Relaxed structures: Sc6S5

Films of Sc6S5 with (110) faces were cut to different thicknesses. Each has the bulk's composition, and bare surfaces. The in-plane lattice was held at the bulk's, and all atoms relaxed.

Sc6S5 (C2/m), relaxed in r2SCAN+D3(BJ):
{"group": "C2/m", "cell": {"a": 6.271, "b": 10.852, "c": 6.281, "beta": 109.49}, "sites": [["S", "2a", 0, 0, 0], ["S", "4g", 0, 0.3329, 0], ["S", "4h", 0, 0.1661, 0.5], ["Sc", "4i", 0.2458, 0, 0.7547], ["Sc", "8j", 0.2482, 0.1691, 0.2499]]}

The (110) surface of Sc6S5 (C2/m), 5.2 Å film, relaxed in r2SCAN:
11
Lattice="6.3198 -0.0019 0 -1.0495 6.2171 0 0 0 17.3022" pbc="T T F"
Sc 2.133 2.428 6.697
S 1.071 0.145 6.837
Sc 5.227 4.133 7.527
S 4.269 1.715 7.617
Sc 2.092 5.667 8.253
S 1.047 3.365 8.651
Sc 0.001 1.063 9.049
S 4.144 5.013 9.686
Sc 3.186 2.595 9.775
S 2.072 0.368 10.466
Sc -0.04 4.302 10.605

The (110) surface of Sc6S5 (C2/m), 5.2 Å film, relaxed in PBEsol:
11
Lattice="6.2525 0 0 -1.0365 6.1461 0 0 0 17.3022" pbc="T T F"
Sc 2.079 2.352 6.715
S 1.06 0.104 6.828
S 4.23 1.685 7.584
Sc 5.181 4.069 7.58
Sc 2.064 5.631 8.301
S 1.036 3.327 8.651
Sc 0.009 1.023 9.001
Sc 3.144 2.585 9.723
S 4.095 4.968 9.718
S 2.05 0.404 10.475
Sc -0.006 4.302 10.587

The (110) surface of Sc6S5 (C2/m), 5.2 Å film, relaxed in r2SCAN+D3(BJ):
11
Lattice="6.2813 -0.0025 0 -1.0437 6.1799 0 0 0 17.3022" pbc="T T F"
Sc 2.118 2.426 6.689
S 1.061 0.147 6.83
Sc 5.19 4.113 7.524
S 4.245 1.705 7.611
Sc 2.081 5.634 8.249
S 1.04 3.344 8.651
Sc -0.001 1.054 9.053
S 4.116 4.982 9.691
Sc 3.171 2.573 9.778
S 2.063 0.362 10.472
Sc -0.038 4.263 10.613

The (110) surface of Sc6S5 (C2/m), 10.3 Å film, relaxed in r2SCAN:
22
Lattice="6.3198 -0.0019 0 -1.0495 6.2171 0 0 0 22.4702" pbc="T T F"
Sc 2.123 2.414 6.677
S 1.061 0.134 6.773
Sc 5.228 4.096 7.466
S 4.238 1.721 7.644
Sc 2.091 5.643 8.154
S 1 3.354 8.639
Sc -0.008 1.03 8.969
S 4.182 4.972 9.532
Sc 3.081 2.656 9.877
S 2.092 0.335 10.333
Sc 0.016 4.275 10.756
Sc 3.124 5.82 11.714
S 2.098 3.542 12.137
Sc 1.108 1.221 12.593
S 5.278 5.121 12.938
Sc 4.198 2.848 13.501
S 3.189 0.523 13.831
Sc 1.049 4.451 14.316
S -0.048 2.157 14.827
Sc 4.232 5.996 15.004
S 3.128 3.743 15.697
Sc 2.066 1.463 15.794

The (110) surface of Sc6S5 (C2/m), 10.3 Å film, relaxed in PBEsol:
22
Lattice="6.2525 0 0 -1.0365 6.1461 0 0 0 22.4702" pbc="T T F"
Sc 2.054 2.339 6.722
S 1.043 0.097 6.803
Sc 5.201 4.024 7.534
S 4.189 1.696 7.643
Sc 2.052 5.615 8.243
S 1.002 3.314 8.681
Sc -0.018 1.011 8.976
S 4.141 4.914 9.545
Sc 3.06 2.622 9.88
S 2.053 0.343 10.364
Sc 0.012 4.238 10.774
Sc 3.098 5.742 11.696
S 2.093 3.491 12.106
Sc 1.086 1.212 12.59
S 5.22 5.066 12.925
Sc 4.164 2.823 13.494
S 3.144 0.52 13.789
Sc 1.057 4.366 14.227
S -0.043 2.138 14.827
Sc 4.161 5.957 14.937
Sc 2.092 1.495 15.748
S 3.103 3.737 15.667

The (110) surface of Sc6S5 (C2/m), 10.3 Å film, relaxed in r2SCAN+D3(BJ):
22
Lattice="6.2813 -0.0025 0 -1.0437 6.1799 0 0 0 22.4702" pbc="T T F"
Sc 2.104 2.41 6.679
S 1.045 0.138 6.781
Sc 5.194 4.074 7.472
S 4.211 1.711 7.647
Sc 2.075 5.614 8.165
S 0.997 3.334 8.65
Sc -0.015 1.027 8.988
S 4.155 4.941 9.537
Sc 3.073 2.635 9.887
S 2.076 0.331 10.339
Sc 0.01 4.24 10.764
Sc 3.11 5.794 11.706
S 2.088 3.522 12.131
Sc 1.091 1.218 12.583
S 5.246 5.09 12.933
Sc 4.178 2.826 13.483
S 3.167 0.519 13.82
Sc 1.045 4.419 14.305
S -0.047 2.143 14.823
Sc 4.207 5.956 14.998
S 3.118 3.715 15.689
Sc 2.059 1.444 15.791

The (110) surface of Sc6S5 (C2/m), 15.5 Å film, relaxed in r2SCAN:
33
Lattice="6.3198 -0.0019 0 -1.0495 6.2171 0 0 0 27.6381" pbc="T T F"
S 1.055 0.124 6.743
Sc 2.121 2.398 6.656
Sc 5.213 4.096 7.449
S 4.238 1.712 7.611
Sc 2.085 5.64 8.126
S 0.987 3.349 8.612
Sc -0.014 1.022 8.946
S 4.181 4.966 9.5
Sc 3.081 2.653 9.845
S 2.093 0.325 10.307
Sc -0.001 4.273 10.747
Sc 3.133 5.807 11.657
S 2.099 3.526 12.078
Sc 1.079 1.215 12.529
S 5.256 5.135 12.945
Sc 4.199 2.842 13.422
S 3.143 0.512 13.819
Sc 1.038 4.4 14.216
S -0.019 2.107 14.693
Sc 4.157 6.027 15.109
S 3.137 3.716 15.56
Sc 2.103 1.435 15.981
Sc 5.237 2.969 16.891
S 4.193 0.7 17.331
Sc 2.155 4.589 17.794
S 1.055 2.275 18.138
Sc 6.299 0.002 18.692
S 4.249 3.893 19.026
Sc 3.151 1.602 19.512
S 0.999 5.53 20.027
Sc 0.023 3.146 20.189
S 5.23 0.9 20.895
Sc 3.115 4.844 20.982

The (110) surface of Sc6S5 (C2/m), 15.5 Å film, relaxed in PBEsol:
33
Lattice="6.2525 0 0 -1.0365 6.1461 0 0 0 27.6381" pbc="T T F"
Sc 2.06 2.336 6.726
S 1.043 0.1 6.803
Sc 5.2 4.028 7.542
S 4.194 1.696 7.642
Sc 2.055 5.615 8.237
S 0.997 3.314 8.683
Sc -0.015 1.011 8.984
S 4.144 4.913 9.542
Sc 3.062 2.623 9.879
S 2.064 0.337 10.358
Sc 0.003 4.244 10.787
Sc 3.103 5.732 11.677
S 2.085 3.482 12.087
Sc 1.083 1.199 12.555
S 5.2 5.078 12.957
Sc 4.15 2.819 13.444
S 3.109 0.507 13.819
Sc 1.032 4.342 14.194
S -0.018 2.083 14.681
Sc 4.1 5.963 15.083
S 3.098 3.679 15.551
Sc 2.08 1.429 15.961
Sc 5.18 2.917 16.851
S 4.155 0.678 17.28
Sc 2.12 4.538 17.759
S 1.038 2.248 18.096
Sc 6.234 0.004 18.654
S 4.185 3.847 18.955
Sc 3.127 1.546 19.401
S 0.988 5.465 19.996
Sc -0.017 3.133 20.096
S 5.176 0.915 20.835
Sc 3.123 4.825 20.912

The (110) surface of Sc6S5 (C2/m), 15.5 Å film, relaxed in r2SCAN+D3(BJ):
33
Lattice="6.2813 -0.0025 0 -1.0437 6.1799 0 0 0 27.6381" pbc="T T F"
Sc 2.102 2.395 6.673
S 1.04 0.13 6.767
Sc 5.181 4.073 7.47
S 4.211 1.703 7.63
Sc 2.07 5.611 8.153
S 0.985 3.33 8.639
Sc -0.02 1.02 8.98
S 4.154 4.935 9.52
Sc 3.073 2.633 9.871
S 2.078 0.322 10.326
Sc -0.006 4.239 10.768
Sc 3.117 5.782 11.666
S 2.087 3.509 12.088
Sc 1.066 1.211 12.532
S 5.222 5.104 12.95
Sc 4.176 2.822 13.416
S 3.124 0.509 13.819
Sc 1.028 4.376 14.222
S -0.019 2.094 14.688
Sc 4.138 5.987 15.106
S 3.117 3.689 15.55
Sc 2.086 1.416 15.972
Sc 5.21 2.959 16.871
S 4.17 0.696 17.312
Sc 2.131 4.565 17.767
S 1.049 2.262 18.118
Sc 6.267 -0.002 18.658
S 4.218 3.868 18.999
Sc 3.133 1.587 19.485
S 0.992 5.495 20.008
Sc 0.023 3.125 20.168
S 5.207 0.888 20.871
Sc 3.101 4.803 20.965
